Relaxed structures: CdS2

In CdS2, every S atom was replaced by O, Se or Te. Each began in the structure of CdS2, and the atoms and the lattice relaxed within its symmetry.

CdS2 (Pa-3), relaxed in LDA (Quantum ESPRESSO):
{"group": "Pa-3", "cell": {"a": 6.221}, "sites": [["Cd", "4a", 0, 0, 0], ["S", "8c", 0.0962, 0.5962, 0.9038]]}

CdS2 (Pa-3), relaxed in rSCAN (VASP):
{"group": "Pa-3", "cell": {"a": 6.345}, "sites": [["Cd", "4a", 0, 0, 0], ["S", "8c", 0.0942, 0.5942, 0.9058]]}

CdO2 (Pa-3), relaxed in rSCAN (VASP):
{"group": "Pa-3", "cell": {"a": 5.321}, "sites": [["Cd", "4a", 0, 0, 0], ["O", "8c", 0.0809, 0.5809, 0.9191]]}

CdSe2 (Pa-3), relaxed in rSCAN (VASP):
{"group": "Pa-3", "cell": {"a": 6.685}, "sites": [["Cd", "4a", 0, 0, 0], ["Se", "8c", 0.1024, 0.6024, 0.8976]]}

CdTe2 (Pa-3), relaxed in LDA (Quantum ESPRESSO):
{"group": "Pa-3", "cell": {"a": 7.047}, "sites": [["Cd", "4a", 0, 0, 0], ["Te", "8c", 0.1131, 0.6131, 0.8869]]}

CdTe2 (Pa-3), relaxed in rSCAN (VASP):
{"group": "Pa-3", "cell": {"a": 7.233}, "sites": [["Cd", "4a", 0, 0, 0], ["Te", "8c", 0.1102, 0.6102, 0.8898]]}
